Relaxed structures: InAlAsSb

In InAlAsSb, one In atom in 7 was replaced by Ga or Sn. All runs used one cell of 28 atoms, in which the atoms and the lattice relaxed.

Ga substituting for In in InAlAsSb (R3m), 1 in 7, relaxed in PBE (VASP):
{"group": "R3", "cell": {"a": 11.57, "c": 21.319}, "sites": [["Al", "3a", 0, 0, 0.8624], ["Al", "9b", 0.0476, 0.8115, 0.5274], ["Al", "9b", 0.1447, 0.4316, 0.863], ["As", "3a", 0, 0, 0.9782], ["As", "9b", 0.0495, 0.8123, 0.6437], ["As", "9b", 0.1522, 0.4409, 0.9795], ["Ga", "3a", 0, 0, 0.3521], ["In", "9b", 0.0495, 0.8081, 0.0185], ["In", "9b", 0.1425, 0.4253, 0.3534], ["Sb", "3a", 0, 0, 0.48], ["Sb", "9b", 0.0472, 0.8086, 0.1526], ["Sb", "9b", 0.1411, 0.4284, 0.4876]]}

Sn substituting for In in InAlAsSb (R3m), 1 in 7, relaxed in PBE (VASP):
{"group": "R3", "cell": {"a": 11.674, "c": 21.465}, "sites": [["Al", "3a", 0, 0, 0.4334], ["Al", "9b", 0.0481, 0.8083, 0.1001], ["Al", "9b", 0.1429, 0.4283, 0.4329], ["As", "3a", 0, 0, 0.549], ["As", "9b", 0.0471, 0.8093, 0.2156], ["As", "9b", 0.1395, 0.4239, 0.5487], ["In", "9b", 0.0452, 0.809, 0.5909], ["In", "9b", 0.1441, 0.4304, 0.9241], ["Sb", "3a", 0, 0, 0.06], ["Sb", "9b", 0.0479, 0.8099, 0.7247], ["Sb", "9b", 0.143, 0.429, 0.0579], ["Sn", "3a", 0, 0, 0.9231]]}
